Relaxed structures: Li2PtPdZn4

A uniaxial stress strained Li2PtPdZn4 along [11-20]. Positive strain is tensile. Indices refer to the conventional cell of the ordered crystal (R-3m). On the cubic axes of the simpler crystal in which Pd and Pt aren't told apart, [11-20] is of the type <110>. The atoms and the rest of the lattice relaxed, so that the only stress is the imposed one.

Li2PtPdZn4 (R-3m), -1% uniaxial strain along [11-20], relaxed in LDA (VASP):
{"group": "C2/m", "cell": {"a": 7.342, "b": 4.162, "c": 7.334, "beta": 110.72}, "sites": [["Li", "4i", 0.2489, 0.5, 0.2471], ["Pd", "2d", 0, 0.5, 0.5], ["Pt", "2a", 0, 0, 0], ["Zn", "4i", 0.1248, 0.5, 0.8741], ["Zn", "4i", 0.1256, 0, 0.3762]]}

Li2PtPdZn4 (R-3m), -2% uniaxial strain along [11-20], relaxed in LDA (VASP):
{"group": "C2/m", "cell": {"a": 7.408, "b": 4.12, "c": 7.403, "beta": 112.07}, "sites": [["Li", "4i", 0.2488, 0.5, 0.2471], ["Pd", "2d", 0, 0.5, 0.5], ["Pt", "2a", 0, 0, 0], ["Zn", "4i", 0.1248, 0.5, 0.874], ["Zn", "4i", 0.1258, 0, 0.376]]}

Li2PtPdZn4 (R-3m), -3% uniaxial strain along [11-20], relaxed in LDA (VASP):
{"group": "C2/m", "cell": {"a": 7.491, "b": 4.078, "c": 7.485, "beta": 113.68}, "sites": [["Li", "4i", 0.2486, 0.5, 0.2471], ["Pd", "2d", 0, 0.5, 0.5], ["Pt", "2a", 0, 0, 0], ["Zn", "4i", 0.1248, 0.5, 0.8739], ["Zn", "4i", 0.126, 0, 0.3759]]}

Li2PtPdZn4 (R-3m), -3% uniaxial strain along [11-20], other dimensions held, relaxed in LDA (VASP):
{"group": "C2/m", "cell": {"a": 7.281, "b": 4.078, "c": 7.272, "beta": 109.5}, "sites": [["Li", "4i", 0.2483, 0.5, 0.2468], ["Pd", "2d", 0, 0.5, 0.5], ["Pt", "2a", 0, 0, 0], ["Zn", "4i", 0.1264, 0.5, 0.8722], ["Zn", "4i", 0.127, 0, 0.3752]]}
